Relaxed structures: TaNbN2

In TaNbN2, every Ta atom was replaced by Ti, V or Mo. Each began in the structure of TaNbN2, and the atoms and the lattice relaxed within its symmetry.

VNbN2 (P321), held on the lattice of TaNbN2, relaxed in PBEsol (Quantum ESPRESSO):
{"group": "P321", "cell": {"a": 5.183, "c": 5.786}, "sites": [["N", "3e", 0, 0.3739, 0], ["N", "3f", 0, 0.3917, 0.5], ["Nb", "1b", 0, 0, 0.5], ["Nb", "2d", "1/3", "2/3", 0.7527], ["V", "1a", 0, 0, 0], ["V", "2d", "1/3", "2/3", 0.2511]]}
